Relaxed structures: Pu3Ga

Films of Pu3Ga with (311) faces were cut to different thicknesses. Each has the bulk's composition, and bare surfaces. The in-plane lattice was held at the bulk's, and all atoms relaxed.

Pu3Ga (Pm-3m), spin-polarized, not the ground state, relaxed in r2SCAN:
{"group": "Pm-3m", "cell": {"a": 4.618}, "sites": [["Ga", "1a", 0, 0, 0], ["Pu", "3c", 0, 0.5, 0.5]]}

The (311) surface of Pu3Ga (Pm-3m), 4.0 Å film, spin-polarized, not the ground state, relaxed in PBEsol:
12
Lattice="6.2809 0 0 -3.1405 10.4157 0 0 0 15.6782" pbc="T T F"
Pu 3.14 7.358 6.397
Pu 1.626 2.447 6.506
Pu 4.655 2.447 6.506
Ga 0 7.63 6.742
Pu 0 4.734 7.839
Ga 3.14 4.734 7.839
Pu -1.57 9.942 7.839
Pu 1.57 9.942 7.839
Ga 0 1.839 8.936
Pu -1.626 7.022 9.172
Pu 1.626 7.022 9.172
Pu 3.14 2.111 9.282

The (311) surface of Pu3Ga (Pm-3m), 4.0 Å film, spin-polarized, not the ground state, relaxed in LDA:
12
Lattice="6.1577 0 0 -3.0788 10.2113 0 0 0 15.6782" pbc="T T F"
Pu 3.079 7.281 6.44
Pu 1.577 2.367 6.602
Pu 4.581 2.367 6.602
Ga 0 7.497 6.662
Pu 0 4.641 7.839
Ga 3.079 4.641 7.839
Pu -1.539 9.747 7.839
Pu 1.539 9.747 7.839
Ga 0 1.786 9.016
Pu -1.577 6.916 9.076
Pu 1.577 6.916 9.076
Pu 3.079 2.002 9.238

The (311) surface of Pu3Ga (Pm-3m), 5.4 Å film, spin-polarized, not the ground state, relaxed in PBEsol:
16
Lattice="6.2809 0 0 -3.1405 10.4157 0 0 0 17.0173" pbc="T T F"
Pu 3.14 7.954 6.469
Ga 0 8.042 6.569
Pu 0 5.056 6.784
Pu 1.632 2.451 7.207
Pu 4.649 2.451 7.207
Ga 3.14 4.999 7.329
Pu -1.48 10.13 8.093
Pu 1.48 10.13 8.093
Pu -1.48 6.914 8.925
Pu 1.48 6.914 8.925
Ga 0 1.629 9.689
Pu 1.509 4.177 9.81
Pu 4.772 4.177 9.81
Pu 3.14 1.572 10.233
Ga 0 9.002 10.448
Pu 3.14 9.09 10.548

The (311) surface of Pu3Ga (Pm-3m), 6.7 Å film, spin-polarized, not the ground state, relaxed in PBEsol:
20
Lattice="6.2809 0 0 -3.1405 10.4157 0 0 0 18.3563" pbc="T T F"
Pu 3.14 7.246 6.452
Pu 1.571 2.471 6.601
Pu 4.71 2.471 6.601
Ga 0 7.63 6.649
Pu -1.578 9.977 7.677
Pu 1.578 9.977 7.677
Pu 0 4.783 7.759
Ga 3.14 4.665 8.052
Ga 0 1.894 9.178
Pu 3.14 1.894 9.178
Pu -1.57 7.102 9.178
Pu 1.57 7.102 9.178
Ga 0 9.538 10.305
Pu 3.14 9.421 10.597
Pu 1.562 4.226 10.679
Pu 4.719 4.226 10.679
Ga 3.14 6.573 11.707
Pu 1.571 1.316 11.756
Pu 4.71 1.316 11.756
Pu 0 6.957 11.905

The (311) surface of Pu3Ga (Pm-3m), 6.7 Å film, spin-polarized, not the ground state, relaxed in LDA:
20
Lattice="6.1577 0 0 -3.0788 10.2113 0 0 0 18.3563" pbc="T T F"
Pu 3.079 7.247 6.597
Pu 1.537 2.4 6.686
Pu 4.621 2.4 6.686
Ga 0 7.534 6.697
Pu -1.533 9.838 7.743
Pu 1.533 9.838 7.743
Pu 0 4.667 7.754
Ga 3.079 4.597 8.021
Ga 0 1.857 9.178
Pu 3.079 1.857 9.178
Pu -1.539 6.962 9.178
Pu 1.539 6.962 9.178
Ga 0 9.328 10.335
Pu 1.545 4.086 10.614
Pu 4.612 4.086 10.614
Pu 3.079 9.258 10.602
Pu 1.537 1.313 11.67
Pu 4.621 1.313 11.67
Ga 3.079 6.39 11.66
Pu 0 6.677 11.76

The (311) surface of Pu3Ga (Pm-3m), 6.7 Å film, spin-polarized, not the ground state, relaxed in r2SCAN:
20
Lattice="6.5276 0 0 -3.2638 10.8248 0 0 0 18.3563" pbc="T T F"
Pu 3.264 7.383 6.322
Pu 1.634 2.608 6.473
Pu 4.894 2.608 6.473
Ga 0 7.909 6.686
Pu -1.63 10.365 7.664
Pu 1.63 10.365 7.664
Pu 0 4.972 7.793
Ga 3.264 4.823 8.018
Ga 0 1.968 9.178
Pu 3.264 1.968 9.178
Pu -1.632 7.381 9.178
Pu 1.632 7.381 9.178
Ga 0 9.938 10.338
Pu 3.264 9.79 10.563
Pu 1.634 4.396 10.693
Pu 4.893 4.396 10.693
Ga 3.264 6.852 11.67
Pu 1.634 1.328 11.884
Pu 4.894 1.328 11.884
Pu 0 7.378 12.034

The (311) surface of Pu3Ga (Pm-3m), 8.0 Å film, spin-polarized, not the ground state, relaxed in PBEsol:
24
Lattice="6.2809 0 0 -3.1405 10.4157 0 0 0 19.6954" pbc="T T F"
Pu 3.14 7.34 6.511
Ga 0 7.696 6.634
Pu 1.599 2.396 6.655
Pu 4.682 2.396 6.655
Pu 0 4.766 7.475
Pu -1.528 9.974 7.772
Pu 1.528 9.974 7.772
Ga 3.14 4.667 7.902
Ga 0 1.927 9.216
Pu -1.493 7.018 9.187
Pu 1.493 7.018 9.187
Pu 3.14 1.91 9.337
Pu 3.14 9.452 10.359
Pu 1.493 4.345 10.508
Pu 4.788 4.345 10.508
Ga 0 9.435 10.479
Ga 3.14 6.696 11.793
Pu 1.528 1.389 11.923
Pu 4.753 1.389 11.923
Pu 0 6.597 12.22
Pu -1.599 8.967 13.04
Pu 1.599 8.967 13.04
Ga 0 3.667 13.062
Pu 3.14 4.023 13.185

The (311) surface of Pu3Ga (Pm-3m), 8.0 Å film, spin-polarized, not the ground state, relaxed in r2SCAN:
24
Lattice="6.5276 0 0 -3.2638 10.8248 0 0 0 19.6954" pbc="T T F"
Pu 3.264 7.409 6.247
Pu 1.646 2.54 6.469
Pu 4.881 2.54 6.469
Ga 0 7.959 6.629
Pu 0 4.982 7.662
Pu -1.606 10.342 7.698
Pu 1.606 10.342 7.698
Ga 3.264 4.801 7.878
Ga 0 1.98 9.149
Pu -1.634 7.369 9.127
Pu 1.634 7.369 9.127
Pu 3.264 1.942 9.248
Pu 3.264 9.867 10.448
Ga 0 9.829 10.547
Pu 1.634 4.439 10.569
Pu 4.894 4.439 10.569
Ga 3.264 7.008 11.818
Pu 1.606 1.467 11.998
Pu 4.922 1.467 11.998
Pu 0 6.826 12.033
Ga 0 3.85 13.067
Pu -1.646 9.268 13.226
Pu 1.646 9.268 13.226
Pu 3.264 4.4 13.448
